Relaxed structures: SnS2

In SnS2, one Sn atom in 9 was replaced by Ga, Sb or Hf. All runs used one cell of 27 atoms, in which the atoms and the lattice relaxed.

Hf substituting for Sn in SnS2 (P-3m1), 1 in 9, relaxed in PBE+D3(BJ) (GPAW):
{"group": "R-3m", "cell": {"a": 10.981, "c": 17.431}, "sites": [["Hf", "3a", 0, 0, 0], ["S", "18h", 0.1099, 0.5549, 0.9148], ["S", "18h", 0.1104, 0.2208, 0.9151], ["S", "18h", 0.111, 0.222, 0.5827], ["Sn", "6c", 0, 0, 0.3312], ["Sn", "18f", 0, 0.3325, 0]]}
